Relaxed structures: RhIr3O8

In RhIr3O8, one O atom in 16 (site 2 of 3) was replaced by N, P or Cl. All runs used one cell of 24 atoms, in which the atoms and the lattice relaxed.

N substituting for O (site 2 of 3) in RhIr3O8 (Cmmm), 1 in 16, relaxed in PBEsol (VASP):
{"group": "Imm2", "cell": {"a": 6.337, "b": 12.556, "c": 6.351}, "sites": [["Ir", "2a", 0, 0, 0.4875], ["Ir", "2b", 0, 0.5, 0.5002], ["Ir", "4d", 0, 0.1229, 0.0052], ["Ir", "4d", 0, 0.3741, 0.001], ["N", "2a", 0, 0, 0.19], ["O", "2a", 0, 0, 0.8076], ["O", "2b", 0, 0.5, 0.1928], ["O", "2b", 0, 0.5, 0.8086], ["O", "4d", 0, 0.2491, 0.1922], ["O", "4d", 0, 0.2509, 0.8095], ["O", "8e", 0.1919, 0.3754, 0.4992], ["O", "8e", 0.1925, 0.1255, 0.4996], ["Rh", "4d", 0, 0.2504, 0.501]]}

P substituting for O (site 2 of 3) in RhIr3O8 (Cmmm), 1 in 16, relaxed in PBEsol (VASP):
{"group": "Imm2", "cell": {"a": 6.314, "b": 12.716, "c": 6.565}, "sites": [["Ir", "2a", 0, 0, 0.477], ["Ir", "2b", 0, 0.5, 0.5069], ["Ir", "4d", 0, 0.1302, 0.0012], ["Ir", "4d", 0, 0.3762, 0.002], ["O", "2a", 0, 0, 0.1749], ["O", "2b", 0, 0.5, 0.1966], ["O", "2b", 0, 0.5, 0.8093], ["O", "4d", 0, 0.252, 0.8145], ["O", "4d", 0, 0.2592, 0.2014], ["O", "8e", 0.1897, 0.3738, 0.5123], ["O", "8e", 0.1929, 0.1264, 0.4865], ["P", "2a", 0, 0, 0.7964], ["Rh", "4d", 0, 0.2517, 0.5028]]}

Cl substituting for O (site 2 of 3) in RhIr3O8 (Cmmm), 1 in 16, relaxed in PBEsol (VASP):
24
Lattice="0.0823 6.3282 0 -6.5386 -0.0856 0 3.2282 -3.1213 6.3353" pbc="T T T"
O -3.403 1.165 1.586
O 0.157 1.951 1.609
Ir -3.228 3.11 1.561
O 0.037 4.366 1.598
O -3.228 5.051 1.581
Ir 0.048 -0.012 1.681
O -1.937 3.038 3.087
O -4.448 3.148 3.133
Rh -3.252 -0.052 3.17
O 1.291 -0.083 3.244
O -1.22 0.027 3.198
Rh 0.058 3.155 3.161
Ir -3.18 3.109 4.649
O -0.175 -1.956 4.745
O -3.153 -1.256 4.722
O -3.274 1.159 4.733
O 0 1.93 4.75
Ir 0.001 -0.011 4.77
Cl 1.887 -2.772 6.333
Ir -3.245 -0.044 6.333
O -1.259 0.015 6.333
O 1.269 0.017 6.333
O -2.07 3.023 6.333
Ir -0.163 3.133 6.333
